SrCa2PbO (P4/mmm)

This crystal was built from Ba3PbO (Pm-3m) by replacing Ba by Sr, then replacing 66.7% of the Sr by Ca in an ordered pattern.

Method
Structure relaxed by PBEsol in the program GPAW. Relaxed separately: the machine-learned potential MACE-MPA-0 and LAK (VASP).

Computing times, on virtual CPUs of a shared server
Method | k-points | One run
PBEsol (GPAW) | 5×5×5 | 76 s on 2 CPUs
LAK (VASP) | 5×5×5 | not given
HSE06 (VASP) | 3×3×3 | not given
MACE-MPA-0 | n/a | under 1 s on 1 CPU
One run is the wall time to compute the 5-atom cell from scratch, at fixed geometry with those k-points, plus any analysis of its bands, orbitals and charges, which differs between methods.

Structure
The crystal is tetragonal (P4/mmm). Its primitive cell in extended XYZ format, in Å:
5
Lattice="5.0335 0 0 0 4.8662 0 0 0 4.8662" pbc="T T T"
O 2.517 2.433 2.433
Ca 2.517 0 2.433
Ca 2.517 2.433 0
Sr 0 2.433 2.433
Pb 0 0 0

Properties
Property | PBEsol | MACE-MPA-0 | LAK
Formation energy (eV/atom) | −1.570 | −1.567 | −1.634
Volume per atom (Å³) | 23.84 | 25.10 | 25.25
Bulk modulus (GPa) | 53 | 50 | n/a

It has no band gap in PBEsol.

Stability
At 0 K, PBEsol finds no imaginary vibration at the zone centre.